Computed properties of Ti2NbVO8 (C2/m)

The starting structure is that of NbO2 (P4_2/mnm), with 1/2 of the Nb replaced by Ti and 1/4 of the Nb replaced by V in one ordered arrangement.

PBE: plane-wave DFT (VASP), gave the structure
CHGNet 0.3.0: machine-learned potential, relaxed for itself
SCAN: meta-GGA DFT (VASP), at the PBE geometry
LDA: plane-wave DFT (Quantum ESPRESSO), at the PBE geometry

Computing times, on virtual CPUs of a shared server
Method | k-points | One run
PBE (VASP) | 6×6×7 | not given
LDA (Quantum ESPRESSO) | 6×6×7 | 3.7 min on 6 CPUs
SCAN (VASP) | 6×6×7 | not given
CHGNet 0.3.0 | n/a | under 1 s on 1 CPU
One run is the wall time to compute the 12-atom cell from scratch, at fixed geometry with those k-points, plus any analysis of its bands, orbitals and charges, which differs between methods.

The density of states is a broadened average over interpolated bands, and can be 20% or more from the value at the Fermi level itself. The spins were started parallel, and another order may lie lower.

data_Ti2NbVO8
_symmetry_space_group_name_H-M 'C2/m'
_symmetry_Int_Tables_number 12
_cell_length_a 9.376
_cell_length_b 5.961
_cell_length_c 4.69
_cell_angle_alpha 90
_cell_angle_beta 90.62
_cell_angle_gamma 90
loop_
_atom_site_label
_atom_site_fract_x
_atom_site_fract_y
_atom_site_fract_z
O1 0.6532 0 0.3058
O2 0.4005 0.2478 0.1995
O3 0.1514 0 0.3028
Ti1 0.25 0.25 0.5
V1 0 0 0
Nb1 0 0.5 0

Band gap (eV): PBE gives 0.00, SCAN gives 0.15, LDA gives 0.00
Formation energy (eV/atom): PBE gives −2.777
Spin moment per atom (μB): PBE gives 0.17, SCAN gives 0.17, LDA gives 0.16
Volume per atom (Å³): PBE gives 10.92, CHGNet 0.3.0 gives 11.15
Bulk modulus (GPa): CHGNet 0.3.0 gives 185
Density of states within 0.4 eV of E_F (states/eV per atom): PBE gives 0.36, LDA gives 0.40

It has no band gap in PBE, and the states at the Fermi level are mainly V d.

At 0 K, CHGNet 0.3.0 finds it unstable, with imaginary vibration at the zone centre (down to 104i cm⁻¹).